Crystal record: Mg3SnSe4 (Pm-3m)

This crystal was modelled from SnSe (Fm-3m) by replacing 75% of the Sn by Mg in an ordered pattern.

The geometry is from PBE (VASP, 450 eV cutoff) under symmetry constraints. Values from the machine-learned potential MACE-MPA-0 follow a separate relaxation.

Computing times, on virtual CPUs of a shared server
Method | k-points | One run
PBE (VASP) | 6×6×6 | 40 s on 1 CPU
MACE-MPA-0 | n/a | under 1 s on 1 CPU
One run is the wall time to compute the 8-atom cell from scratch, at fixed geometry with those k-points, plus any analysis of its bands, orbitals and charges, which differs between methods.

The density of states is a broadened average over interpolated bands, and can be 20% or more from the value at the Fermi level itself.

The crystal is cubic (Pm-3m). Its primitive cell in POSCAR format:
Mg3SnSe4
1.0
-5.6825 0 0
0 0 5.6825
0 5.6825 0
Se Mg Sn
4 3 1
Direct
0.5 0.5 0.5
0.5 0 0
0 0.5 0
0 0 0.5
0 0 0
0 0.5 0.5
0.5 0 0.5
0.5 0.5 0

Formation energy (eV/atom): PBE gives −0.965, MACE-MPA-0 gives −0.974
Volume per atom (Å³): PBE gives 22.94, MACE-MPA-0 gives 22.94
Bulk modulus (GPa): PBE gives 56, MACE-MPA-0 gives 58
Density of states within 0.4 eV of E_F (states/eV per atom): PBE gives 0.08
Shear modulus (GPa): PBE gives 34, MACE-MPA-0 gives 28
Debye temperature from elasticity (K): PBE gives 316, MACE-MPA-0 gives 289

It has no band gap in PBE, and the states at the Fermi level are mainly Se p, Mg s and Sn s.

At 0 K, PBE finds no imaginary vibration at the zone centre.